Tetragonal La4CuAl from first principles

La4CuAl was built from La4CuZn (P4/mmm) by replacing Zn by Al.

Our DFT code relaxed the cell in PBEsol, with our DFT code's soft PAW datasets, plane waves to 420 eV, Gaussian smearing of 0.1 eV. A copy was also relaxed with BEEF-vdW (VASP).

Computing times, on virtual CPUs of a shared AMD EPYC server
Method | k-points | One run
PBEsol (our DFT code) | 10×10×3 | 27 s on 1 CPU
BEEF-vdW (VASP) | 10×10×3 | not given
One run is the wall time to compute the 6-atom cell from scratch, at fixed geometry with those k-points, plus any analysis of its bands, orbitals and charges, which differs between methods.

A machine-learned potential finds that this structure, once disturbed, distorts and gains at least 12 meV per atom. BEEF-vdW is a GGA with nonlocal correlation for dispersion forces, fitted with surface chemistry in mind. The density of states is a broadened average over interpolated bands, and can be 20% or more from the value at the Fermi level itself.

Property | PBEsol | BEEF-vdW
Formation energy (eV/atom) | −0.115 | −0.154
Volume per atom (Å³) | 27.13 | 29.98
Bulk modulus (GPa) | 34 | n/a
Density of states at E_F (states/eV per atom) | 1.04 | 1.41
Shear modulus (GPa) | 18 | n/a
Debye temperature from elasticity (K) | 182 | n/a
Highest phonon at Γ (cm⁻¹) | 220 | n/a

It has no band gap in PBEsol, and the states at the Fermi level are mainly La d. PBEsol in the program GPAW has no result, as it didn't converge within the allowed steps. r2SCAN in the program GPAW has no result, as it didn't converge within the allowed steps.

At 0 K, PBEsol finds no imaginary vibration at the zone centre.

The crystal is tetragonal, P4/mmm (No. 123), with a = 3.772 Å, c = 11.444 Å. Its sites are Cu 1a (0, 0, 0); Al 1d (1/2, 1/2, 1/2); La 2g (0, 0, 0.3479), 2h (1/2, 1/2, 0.1424).